Relaxed structures: Hf4BC3

In Hf4BC3, one B atom in 4 was replaced by N, O or F. All runs used one cell of 32 atoms, in which the atoms and the lattice relaxed.

N substituting for B in Hf4BC3 (Pm-3m), 1 in 4, relaxed in r2SCAN (VASP):
{"group": "Im-3m", "cell": {"a": 9.315}, "sites": [["B", "6b", 0, 0, 0.5], ["C", "24h", 0, 0.2488, 0.2488], ["Hf", "8c", 0.25, 0.25, 0.25], ["Hf", "12d", 0, 0.25, 0.5], ["Hf", "12e", 0, 0, 0.2464], ["N", "2a", 0, 0, 0]]}

N substituting for B in Hf4BC3 (Pm-3m), 1 in 4, relaxed in PBEsol (VASP):
{"group": "Im-3m", "cell": {"a": 9.256}, "sites": [["B", "6b", 0, 0, 0.5], ["C", "24h", 0, 0.249, 0.249], ["Hf", "8c", 0.25, 0.25, 0.25], ["Hf", "12d", 0, 0.25, 0.5], ["Hf", "12e", 0, 0, 0.246], ["N", "2a", 0, 0, 0]]}

O substituting for B in Hf4BC3 (Pm-3m), 1 in 4, relaxed in r2SCAN (VASP):
{"group": "Im-3m", "cell": {"a": 9.319}, "sites": [["B", "6b", 0, 0, 0.5], ["C", "24h", 0, 0.2482, 0.2482], ["Hf", "8c", 0.25, 0.25, 0.25], ["Hf", "12d", 0, 0.25, 0.5], ["Hf", "12e", 0, 0, 0.2506], ["O", "2a", 0, 0, 0]]}

O substituting for B in Hf4BC3 (Pm-3m), 1 in 4, relaxed in PBEsol (VASP):
{"group": "Im-3m", "cell": {"a": 9.259}, "sites": [["B", "6b", 0, 0, 0.5], ["C", "24h", 0, 0.2485, 0.2485], ["Hf", "8c", 0.25, 0.25, 0.25], ["Hf", "12d", 0, 0.25, 0.5], ["Hf", "12e", 0, 0, 0.2496], ["O", "2a", 0, 0, 0]]}

F substituting for B in Hf4BC3 (Pm-3m), 1 in 4, relaxed in r2SCAN (VASP):
{"group": "Im-3m", "cell": {"a": 9.349}, "sites": [["B", "6b", 0, 0, 0.5], ["C", "24h", 0, 0.2476, 0.2476], ["F", "2a", 0, 0, 0], ["Hf", "8c", 0.25, 0.25, 0.25], ["Hf", "12d", 0, 0.25, 0.5], ["Hf", "12e", 0, 0, 0.2592]]}

F substituting for B in Hf4BC3 (Pm-3m), 1 in 4, relaxed in PBEsol (VASP):
{"group": "Im-3m", "cell": {"a": 9.288}, "sites": [["B", "6b", 0, 0, 0.5], ["C", "24h", 0, 0.2479, 0.2479], ["F", "2a", 0, 0, 0], ["Hf", "8c", 0.25, 0.25, 0.25], ["Hf", "12d", 0, 0.25, 0.5], ["Hf", "12e", 0, 0, 0.2578]]}
